Relaxed structures: Ca3AsBr3

In Ca3AsBr3, a fraction x of the Ca atoms was replaced by Sr. Every composition used one cell of 7 atoms with 3 of these sites, and the atoms and the lattice relaxed.

Ca3AsBr3 (Pm-3m), relaxed in LDA (GPAW):
{"group": "Pm-3m", "cell": {"a": 5.774}, "sites": [["As", "1a", 0, 0, 0], ["Br", "3c", 0, 0.5, 0.5], ["Ca", "3d", 0, 0, 0.5]]}

Ca3AsBr3 (Pm-3m), relaxed in LAK (VASP):
{"group": "Pm-3m", "cell": {"a": 5.957}, "sites": [["As", "1a", 0, 0, 0], ["Br", "3c", 0, 0.5, 0.5], ["Ca", "3d", 0, 0, 0.5]]}

SrCa2AsBr3 (P4/mmm), relaxed in PBEsol (Quantum ESPRESSO):
{"group": "P4/mmm", "cell": {"a": 5.943, "c": 6.045}, "sites": [["As", "1a", 0, 0, 0], ["Br", "1c", 0.5, 0.5, 0], ["Br", "2e", 0, 0.5, 0.5], ["Ca", "2f", 0, 0.5, 0], ["Sr", "1b", 0, 0, 0.5]]}

SrCa2AsBr3 (P4/mmm), relaxed in LDA (GPAW):
{"group": "P4/mmm", "cell": {"a": 5.865, "c": 5.957}, "sites": [["As", "1a", 0, 0, 0], ["Br", "1c", 0.5, 0.5, 0], ["Br", "2e", 0, 0.5, 0.5], ["Ca", "2f", 0, 0.5, 0], ["Sr", "1b", 0, 0, 0.5]]}

SrCa2AsBr3 (P4/mmm), relaxed in LAK (VASP):
{"group": "P4/mmm", "cell": {"a": 6.046, "c": 6.155}, "sites": [["As", "1a", 0, 0, 0], ["Br", "1c", 0.5, 0.5, 0], ["Br", "2e", 0, 0.5, 0.5], ["Ca", "2f", 0, 0.5, 0], ["Sr", "1b", 0, 0, 0.5]]}

Sr2CaAsBr3 (P4/mmm), relaxed in PBEsol (Quantum ESPRESSO):
{"group": "P4/mmm", "cell": {"a": 6.116, "c": 6.016}, "sites": [["As", "1a", 0, 0, 0], ["Br", "1c", 0.5, 0.5, 0], ["Br", "2e", 0, 0.5, 0.5], ["Ca", "1b", 0, 0, 0.5], ["Sr", "2f", 0, 0.5, 0]]}

Sr2CaAsBr3 (P4/mmm), relaxed in LAK (VASP):
{"group": "P4/mmm", "cell": {"a": 6.227, "c": 6.122}, "sites": [["As", "1a", 0, 0, 0], ["Br", "1c", 0.5, 0.5, 0], ["Br", "2e", 0, 0.5, 0.5], ["Ca", "1b", 0, 0, 0.5], ["Sr", "2f", 0, 0.5, 0]]}

Sr3AsBr3 (Pm-3m), relaxed in LDA (GPAW):
{"group": "Pm-3m", "cell": {"a": 6.097}, "sites": [["As", "1a", 0, 0, 0], ["Br", "3c", 0, 0.5, 0.5], ["Sr", "3d", 0, 0, 0.5]]}

Sr3AsBr3 (Pm-3m), relaxed in LAK (VASP):
{"group": "Pm-3m", "cell": {"a": 6.288}, "sites": [["As", "1a", 0, 0, 0], ["Br", "3c", 0, 0.5, 0.5], ["Sr", "3d", 0, 0, 0.5]]}
